Relaxed structures: CrMnRh6

In CrMnRh6, one Mn atom in 4 was replaced by Mg or Cu. All runs used one cell of 32 atoms, in which the atoms and the lattice relaxed.

Mg substituting for Mn in CrMnRh6 (P4/mmm), 1 in 4, spin-polarized, relaxed in PBEsol:
{"group": "I4/mmm", "cell": {"a": 7.503, "c": 14.969}, "sites": [["Cr", "4c", 0, 0.5, 0], ["Cr", "4d", 0, 0.5, 0.25], ["Mg", "2a", 0, 0, 0], ["Mn", "2b", 0, 0, 0.5], ["Mn", "4e", 0, 0, 0.2487], ["Rh", "8f", 0.25, 0.25, 0.25], ["Rh", "8h", 0.2447, 0.2447, 0.5], ["Rh", "16n", 0, 0.2519, 0.3741], ["Rh", "16n", 0, 0.2569, 0.1265]]}

Mg substituting for Mn in CrMnRh6 (P4/mmm), 1 in 4, spin-polarized, relaxed in r2SCAN (doubtful):
{"group": "I4/mmm", "cell": {"a": 7.598, "c": 15.143}, "sites": [["Cr", "4c", 0, 0.5, 0], ["Cr", "4d", 0, 0.5, 0.25], ["Mg", "2a", 0, 0, 0], ["Mn", "2b", 0, 0, 0.5], ["Mn", "4e", 0, 0, 0.2492], ["Rh", "8f", 0.25, 0.25, 0.25], ["Rh", "8h", 0.2477, 0.2477, 0.5], ["Rh", "16n", 0, 0.2524, 0.3746], ["Rh", "16n", 0, 0.2547, 0.1258]]}

Cu substituting for Mn in CrMnRh6 (P4/mmm), 1 in 4, spin-polarized, relaxed in PBEsol:
{"group": "I4/mmm", "cell": {"a": 7.481, "c": 14.935}, "sites": [["Cr", "4c", 0, 0.5, 0], ["Cr", "4d", 0, 0.5, 0.25], ["Cu", "2a", 0, 0, 0], ["Mn", "2b", 0, 0, 0.5], ["Mn", "4e", 0, 0, 0.2497], ["Rh", "8f", 0.25, 0.25, 0.25], ["Rh", "8h", 0.2482, 0.2482, 0.5], ["Rh", "16n", 0, 0.2522, 0.3748], ["Rh", "16n", 0, 0.2539, 0.1252]]}

Cu substituting for Mn in CrMnRh6 (P4/mmm), 1 in 4, spin-polarized, relaxed in r2SCAN (doubtful):
{"group": "I4/mmm", "cell": {"a": 7.576, "c": 15.116}, "sites": [["Cr", "4c", 0, 0.5, 0], ["Cr", "4d", 0, 0.5, 0.25], ["Cu", "2a", 0, 0, 0], ["Mn", "2b", 0, 0, 0.5], ["Mn", "4e", 0, 0, 0.2501], ["Rh", "8f", 0.25, 0.25, 0.25], ["Rh", "8h", 0.2489, 0.2489, 0], ["Rh", "16n", 0, 0.2519, 0.1246], ["Rh", "16n", 0, 0.2527, 0.3748]]}
